Relaxed structures: NaF

In NaF, a fraction x of the F atoms was replaced by Br. Every composition used one cell of 8 atoms with 4 of these sites, and the atoms and the lattice relaxed.

Na4BrF3 (Pm-3m), unstable to distortion according to a learned potential, relaxed in PBEsol (VASP):
{"group": "Pm-3m", "cell": {"a": 5.136}, "sites": [["Br", "1b", 0.5, 0.5, 0.5], ["F", "3d", 0, 0, 0.5], ["Na", "1a", 0, 0, 0], ["Na", "3c", 0, 0.5, 0.5]]}

Na4BrF3 (Pm-3m), unstable to distortion according to a learned potential, relaxed in PBE (Quantum ESPRESSO):
{"group": "Pm-3m", "cell": {"a": 5.223}, "sites": [["Br", "1b", 0.5, 0.5, 0.5], ["F", "3d", 0, 0, 0.5], ["Na", "1a", 0, 0, 0], ["Na", "3c", 0, 0.5, 0.5]]}

Na2BrF (P4/mmm), relaxed in PBEsol (VASP):
{"group": "P4/mmm", "cell": {"a": 3.888, "c": 5.441}, "sites": [["Br", "1b", 0, 0, 0.5], ["F", "1c", 0.5, 0.5, 0], ["Na", "1a", 0, 0, 0], ["Na", "1d", 0.5, 0.5, 0.5]]}

Na2BrF (P4/mmm), relaxed in PBE (Quantum ESPRESSO):
{"group": "P4/mmm", "cell": {"a": 3.958, "c": 5.524}, "sites": [["Br", "1b", 0, 0, 0.5], ["F", "1c", 0.5, 0.5, 0], ["Na", "1a", 0, 0, 0], ["Na", "1d", 0.5, 0.5, 0.5]]}

Na4Br3F (Pm-3m), unstable to distortion according to a learned potential, relaxed in PBEsol (VASP):
{"group": "Pm-3m", "cell": {"a": 5.733}, "sites": [["Br", "3c", 0, 0.5, 0.5], ["F", "1a", 0, 0, 0], ["Na", "1b", 0.5, 0.5, 0.5], ["Na", "3d", 0, 0, 0.5]]}
